Relaxed structures: GeSb2Se2Te2

Biaxial strain was applied to a sheet of GeSb2Se2Te2 in its plane. Positive strain is tensile. Only the atoms relaxed in the strained cells.

A sheet of GeSb2Se2Te2, relaxed in PBEsol (VASP):
7
Lattice="4.0637 0 0 -2.0319 3.5193 0 0 0 23.3003" pbc="T T F"
Te 0 0 6.338
Sb 0 2.346 8.133
Te 2.032 1.173 10.198
Sb 0 0 12.251
Se 0 2.346 13.792
Ge 2.032 1.173 15.763
Se 0 0 16.967

A sheet of GeSb2Se2Te2, -1.5% biaxial strain in its plane, relaxed in PBEsol (VASP):
7
Lattice="4.0019 0 0 -2.001 3.4657 0 0 0 23.3003" pbc="T T F"
Te 0 0 6.261
Sb 0 2.31 8.081
Te 2.001 1.155 10.178
Sb 0 0 12.254
Se 0 2.31 13.832
Ge 2.001 1.155 15.802
Se 0 0 17.035

A sheet of GeSb2Se2Te2, -0.75% biaxial strain in its plane, relaxed in PBEsol (VASP):
7
Lattice="4.0324 0 0 -2.0162 3.4921 0 0 0 23.3003" pbc="T T F"
Te 0 0 6.299
Sb 0 2.328 8.107
Te 2.016 1.164 10.188
Sb 0 0 12.253
Se 0 2.328 13.812
Ge 2.016 1.164 15.783
Se 0 0 17.001

A sheet of GeSb2Se2Te2, +0.75% biaxial strain in its plane, relaxed in PBEsol (VASP):
7
Lattice="4.0933 0 0 -2.0467 3.5449 0 0 0 23.3003" pbc="T T F"
Te 0 0 6.377
Sb 0 2.363 8.159
Te 2.047 1.182 10.209
Sb 0 0 12.251
Se 0 2.363 13.774
Ge 2.047 1.182 15.741
Se 0 0 16.931

A sheet of GeSb2Se2Te2, +1.5% biaxial strain in its plane, relaxed in PBEsol (VASP):
7
Lattice="4.1238 0 0 -2.0619 3.5713 0 0 0 23.3003" pbc="T T F"
Te 0 0 6.416
Sb 0 2.381 8.185
Te 2.062 1.19 10.221
Sb 0 0 12.251
Se 0 2.381 13.754
Ge 2.062 1.19 15.719
Se 0 0 16.896
